Crystal record: KAsO3 (R-3)

KAsO3 was modelled from LiAsO3 (R-3) by replacing Li by K.

r2SCAN: meta-GGA DFT (VASP), gave the structure
G0W0@r2SCAN: many-body GW (VASP), at the r2SCAN geometry

Computing times, on virtual CPUs of a shared AMD EPYC server
Method | k-points | One run
r2SCAN (VASP) | 7×7×7 | 5.1 min on 4 CPUs
SCAN (VASP) | 7×7×7 | 8.8 min on 2 CPUs
TM (VASP) | 7×7×7 | 2.9 min on 6 CPUs
DD-RSH-CAM (VASP) | 4×4×4 | 14 min on 16 CPUs
HSE06 (VASP) | 3×3×3 | 4.7 min on 16 CPUs
G0W0@r2SCAN (VASP) | 4×4×4 | 24 min on 16 CPUs
evGW0@r2SCAN (VASP) | 3×3×3 | 6.9 min on 16 CPUs
G0W0+BSE (VASP) | 5×5×5 | 21 min on 16 CPUs
One run is the wall time to compute the 10-atom cell from scratch, at fixed geometry with those k-points, plus any analysis of its bands, orbitals and charges, which differs between methods. One run of DD-RSH-CAM (VASP) leaves out the run for its permittivity. Semilocal runs correct the energies, forces and stresses of HSE06 (VASP) for a coarse k-mesh, and a single run's time leaves them out. The time of a method with +BSE in its name includes its semilocal bands and screening, but not the run whose gap it borrows.

The cell's proportions changed by 24% as it relaxed. The G0W0@r2SCAN gap is rough, as its basis and k-mesh aren't fully converged. For the thermal conductivity, force constants were fitted to randomly displaced supercells, with k-meshes of their own, for the phonons' Boltzmann equation with three-phonon, four-phonon and isotope scattering. The crystal is perfect, ordered and at its 0 K volume, and conduction and scattering by electrons are left out. With r2SCAN or PBEsol, half of about 90 measured crystals came within a fifth and nine in ten within a factor of 2, not counting the softest and most anharmonic, for which no value is given. Heat that tunnels between modes is added, by Wigner's formula. Where no program gave Born charges under r2SCAN, PBEsol's were used, which in eleven tests changed a value by up to 4%. A learned potential lacks long-range dipole forces, and is typically 10 to 25% from DFT.

The crystal is trigonal (R-3). Its primitive cell in POSCAR format:
KAsO3
1.0
2.491 1.4382 6.1169
-2.491 1.4382 6.1169
0 -2.8763 6.1169
K O As
2 6 2
Direct
0.8567 0.8567 0.8567
0.1433 0.1433 0.1433
0.454 0.6629 0.0554
0.546 0.3371 0.9446
0.6629 0.0554 0.454
0.3371 0.9446 0.546
0.0554 0.454 0.6629
0.9446 0.546 0.3371
0.6652 0.6652 0.6652
0.3348 0.3348 0.3348

At 0 K, r2SCAN finds no imaginary vibration at the zone centre.

Property | Method and value
Band gap (eV) | r2SCAN gives 3.90, G0W0@r2SCAN gives 5.92
Formation energy (eV/atom) | r2SCAN gives −1.626
Volume per atom (Å³) | r2SCAN gives 13.15
Mean lattice thermal conductivity at 300 K (W/(m K)) | r2SCAN gives 7.23

In r2SCAN the gap is indirect; the valence edge is mainly O p. The self-consistent evGW0@r2SCAN in the program VASP gives a band gap of 6.19 eV. Excitons were added by the Bethe-Salpeter equation (G0W0+BSE, in VASP), on PBEsol bands moved rigidly to the gap of G0W0@r2SCAN. In tests, such excitons' binding energies lay up to 35% above those of published calculations. The ions are held still. In a polar crystal their screening weakens the real binding, at times severalfold if it is well under 1 eV. The equation's k-mesh and limited bands can put its refractive index 5% off, or 10% near the absorption edge. Too narrow a borrowed gap puts the excitons too low by as much, and an index too high. In G0W0+BSE, the lowest direct exciton's binding energy is 0.93 eV and the mean refractive index at 589 nm is 1.84. The binding energy counts from the smallest direct gap, and that exciton is dark or weak.